Relaxed structures: Cd2ZnHgSSe3

In Cd2ZnHgSSe3, one Se atom in 12 (next to 1 Cd, 2 Hg and 1 Zn) was replaced by As or Sb. All runs used one cell of 32 atoms, in which the atoms and the lattice relaxed.

As substituting for Se (next to 1 Cd, 2 Hg and 1 Zn) in Cd2ZnHgSSe3 (Pm), 1 in 12, relaxed in PBEsol (VASP):
32
Lattice="-6.867 0 7.3289 6.8397 0 7.3032 -6.8533 8.2486 0.0128" pbc="T T T"
Zn 0.161 0 1.248
S -4.413 4.119 1.229
Cd -3.426 2.046 2.319
Se -0.766 2.06 2.31
Cd -3.416 6.172 2.337
Se -4.245 2.078 4.813
Se 2.571 2.065 4.805
Se -4.282 6.183 4.817
Hg -0.077 2.113 4.868
Hg -6.931 6.135 4.881
Cd -3.486 0 6.193
Cd 3.355 0 6.203
Cd -3.467 4.135 6.213
Se -0.85 0 6.275
Se -7.689 4.045 6.288
Se -0.836 4.203 6.275
As 5.921 0 6.393
S 2.379 0 8.543
S -4.426 4.129 8.545
Zn 0.097 4.134 8.542
S -4.387 0 8.555
Zn 0.057 0 8.555
Zn -6.757 4.115 8.555
Se -0.781 2.077 9.609
Se -7.634 6.171 9.622
Cd -3.439 6.203 9.635
Se -0.779 6.188 9.626
Cd -3.43 2.077 9.653
Se -4.259 6.17 12.129
Hg -0.074 1.834 12.179
Hg -6.927 6.415 12.192
Cd -3.48 4.114 13.529

Sb substituting for Se (next to 1 Cd, 2 Hg and 1 Zn) in Cd2ZnHgSSe3 (Pm), 1 in 12, relaxed in PBEsol (VASP):
32
Lattice="-6.873 0 7.3708 6.898 0 7.3941 -6.8855 8.2288 -0.0117" pbc="T T T"
S -4.423 4.11 1.224
Zn 0.235 0 1.389
Cd -3.43 2.033 2.315
Se -0.764 2.063 2.373
Cd -3.427 6.137 2.39
Se -4.176 2.08 4.843
Se -4.355 6.14 4.845
Se 2.53 2.089 4.857
Hg -0.137 2.155 4.944
Hg -7.023 6.074 4.933
Cd 3.255 0 6.242
Cd -3.486 0 6.273
Se -0.841 0 6.334
Se -7.701 3.944 6.334
Cd -3.451 4.154 6.271
Se -0.815 4.285 6.345
Sb 5.968 0 6.486
Zn 0.073 0 8.605
S 2.394 0 8.64
Zn -6.741 4.069 8.594
S -4.411 4.119 8.607
Zn 0.144 4.16 8.606
S -4.328 0 8.663
Se -0.763 2.096 9.631
Se -7.648 6.132 9.619
Cd -3.418 6.196 9.697
Cd -3.414 2.092 9.772
Se -0.752 6.166 9.756
Hg 0.067 1.871 12.136
Hg -6.819 6.358 12.124
Se -4.164 6.149 12.226
Cd -3.438 4.075 13.653
